Orthorhombic Nb2MoVS8 from first principles

This crystal was derived from Ta2WVS8 (Pmm2; itself made from WS2 by substitution) by replacing Ta by Nb, then replacing W by Mo.

The geometry is from r2SCAN+D3(BJ) (our DFT code, 500 eV cutoff) under symmetry constraints. Single-point runs followed with the hybrid HSE06+D3(BJ) (our DFT code). Values from rVV10 (our DFT code) follow a separate relaxation.

Computing times, on virtual CPUs of a shared Intel Xeon server
Method | k-points | One run
r2SCAN+D3(BJ) (our DFT code) | 9×3×5 | 2.9 min on 2 CPUs
r2SCAN+D3(BJ) (VASP) | 9×3×5 | not given
rVV10 (our DFT code) | 9×3×5 | 1.7 min on 2 CPUs
r2SCAN+D3(BJ)-ATM (our DFT code) | 9×3×5 | 2.4 min on 2 CPUs
HSE06+D3(BJ) (our DFT code) | 9×3×5 | 7.6 min on 8 CPUs
PBEsol+DMFT (w2dynamics) | 10×6×4 | not given
One run is the wall time to compute the 12-atom cell from scratch, at fixed geometry with those k-points, plus any analysis of its bands, orbitals and charges, which differs between methods. DMFT's k-points and times are for primitive cells, which can have fewer atoms, and one run covers its bands and all the iterations of its loop.

r2SCAN+D3(BJ) tends to overstate a metal's moments. The formation energy's elemental references include the S8 molecule. HSE06+D3(BJ) tends to make a metal's bands too wide and its moments too large, so a GGA is often nearer to measurement. The density of states is a broadened average over interpolated bands, and can be 20% or more from the value at the Fermi level itself. The spins were started parallel, and another order may lie lower.

Property | r2SCAN+D3(BJ) | HSE06+D3(BJ) | rVV10
Formation energy (eV/atom) | −1.181 | n/a | −1.063
Spin moment per atom (μB) | 0.19 | 0.22 | 0.15
Volume per atom (Å³) | 18.66 | n/a | 19.25
Density of states within 0.4 eV of E_F (states/eV per atom) | 0.34 | 0.14 | 0.49

It has no band gap in r2SCAN+D3(BJ), and the states at the Fermi level are mainly Nb d, Mo d and S p. It has none in HSE06+D3(BJ) either. r2SCAN-L in the program VASP has no result, as it failed a test of convergence. Dynamical mean-field theory (PBEsol+DMFT in w2dynamics; U = 3.2 eV and J = 0.53 eV on Mo d; U = 3 eV and J = 0.48 eV on Nb d; U = 4.9 eV and J = 0.64 eV on V d; a static U of 3 eV on S p) describes the paramagnet at 600 K. Such results depend on U and J, and some true Mott insulators stay metals. The paramagnet is a metal whose quasiparticles are damped, so its mass enhancement is rough. It has a mass enhancement of 1.5 and unscreened d moments of up to 0.7 μB.

The crystal is orthorhombic (Pmm2). Its primitive cell in extended XYZ format, in Å:
12
Lattice="3.2656 0 0 0 12.144 0 0 0 5.6477" pbc="T T T"
S 1.633 4.529 4.75
S 1.633 10.584 0.921
S 1.633 7.615 4.75
S 1.633 1.56 0.921
S 0 4.573 1.831
S 0 10.621 3.798
S 0 7.571 1.831
S 0 1.523 3.798
V 1.633 6.072 0.936
Nb 0 0 1.858
Nb 0 6.072 3.759
Mo 1.633 0 4.732